PdPt2As2 (R-3m)

This crystal was derived from PdPt2Sb2 (R-3m) by replacing Sb by As.

Structure relaxed by r2SCAN in our DFT code. Relaxed separately: the hybrid HSE06 (our DFT code), PBEsol (our DFT code) and the machine-learned potential PET-OMat-S.

Computing times, on virtual CPUs of a shared AMD EPYC server
Method | k-points | One run
r2SCAN (our DFT code) | 10×10×10 | 56 s on 1 CPU
PBEsol (our DFT code) | 10×10×10 | 41 s on 1 CPU
TPSS (VASP) | 10×10×10 | not given
MS1 (VASP) | 10×10×10 | not given
HSE06 (our DFT code) | 8×8×8 | 35 s on 6 CPUs
PET-OMat-S | n/a | under 1 s on 1 CPU
One run is the wall time to compute the 5-atom cell from scratch, at fixed geometry with those k-points, plus any analysis of its bands, orbitals and charges, which differs between methods.

HSE06 tends to make a metal's bands too wide and its moments too large, so a GGA is often nearer to measurement. The density of states is a broadened average over interpolated bands, and can be 20% or more from the value at the Fermi level itself.

Property | Method and value
Formation energy (eV/atom) | r2SCAN gives −0.366, HSE06 gives −0.466, PBEsol gives −0.331, PET-OMat-S gives −0.326
Volume per atom (Å³) | r2SCAN gives 17.43, HSE06 gives 17.24, PBEsol gives 17.09, PET-OMat-S gives 17.90
Bulk modulus (GPa) | HSE06 gives 152, PBEsol gives 161, PET-OMat-S gives 136
Density of states at E_F (states/eV per atom) | r2SCAN gives 0.39, HSE06 gives 0.32, PBEsol gives 0.39
Shear modulus (GPa) | PBEsol gives 37, PET-OMat-S gives 32
Debye temperature from elasticity (K) | PBEsol gives 224, PET-OMat-S gives 210
Highest phonon at Γ (cm⁻¹) | r2SCAN gives 208, HSE06 gives 215, PBEsol gives 214, PET-OMat-S gives 198

It has no band gap in r2SCAN, and the states at the Fermi level are mainly As p and Pt d. It has none in HSE06 either.

At 0 K, r2SCAN finds no imaginary vibration at the zone centre, though PET-OMat-S finds a vibration that is very soft or unstable.

Trigonal, R-3m (No. 166, hexagonal axes), with a = 3.762 Å, c = 21.328 Å
Pd 3a (0, 0, 0)
As 6c (0, 0, 0.4073)
Pt 6c (0, 0, 0.1274)